Monoclinic YCuSnSe2S from first principles

YCuSnSe2S was derived from YCuSnS3 (Ama2) by replacing 66.7% of the S by Se in an ordered pattern.

Our DFT code relaxed the cell in PBEsol, with our DFT code's soft PAW datasets, plane waves to 420 eV, Gaussian smearing of 0.02 eV. That geometry also served for the hybrid HSE06 (VASP). A copy was also relaxed with the machine-learned potential SevenNet-l3i5.

Computing times, on virtual CPUs of a shared AMD EPYC server
Method | k-points | One run
PBEsol (our DFT code) | 3×7×7 | 1.8 min on 1 CPU
r2SCAN (our DFT code) | 3×7×7 | 1.9 min on 1 CPU
HSE06 (VASP) | 1×4×4 | not given
CAM-B3LYP (our DFT code) | 2×4×4 | 2.8 min on 2 CPUs
SevenNet-l3i5 | n/a | under 1 s on 1 CPU
One run is the wall time to compute the 12-atom cell from scratch, at fixed geometry with those k-points, plus any analysis of its bands, orbitals and charges, which differs between methods. Semilocal runs correct the energies, forces and stresses of CAM-B3LYP (our DFT code) for a coarse k-mesh, and a single run's time leaves them out.

The formation energy's elemental references include the S8 molecule.

Property | Method and value
Band gap (eV) | PBEsol gives 0.99, HSE06 gives 1.70
Formation energy (eV/atom) | PBEsol gives −1.016, SevenNet-l3i5 gives −0.993
Volume per atom (Å³) | PBEsol gives 22.30, SevenNet-l3i5 gives 24.02
Bulk modulus (GPa) | SevenNet-l3i5 gives 33
Harmonic-mean electron mass (m_e) | PBEsol gives 0.473

In PBEsol the gap is indirect; the valence edge is mainly Se p and Cu d; the conduction edge is mainly Sn p and Y d. CAM-B3LYP typically makes a semiconductor's gap 2.5 eV too wide. The hybrid CAM-B3LYP in our DFT code disagrees on the band gap, giving 4.53 eV.

At 0 K, PBEsol finds almost no stiffness against one strain, though r2SCAN in our DFT code finds no imaginary vibration at the zone centre. Its PBEsol energy of mixing from YCuSnS3 and YCuSnSe3 in the Ama2 structure is +4 meV/atom.

The crystal is monoclinic, Cc (No. 9), with a = 3.947 Å, b = 13.034 Å, c = 10.404 Å, β = 90.0°. Its sites are Se 4a (0.021, 0.0843, 0.7472), 4a (0.012, 0.6474, 0.0654); S 4a (0.010, 0.6326, 0.4292); Cu 4a (0.035, 0.5319, 0.2497); Y 4a (0.010, 0.0008, 0.4971); Sn 4a (0.091, 0.2349, 0.2614).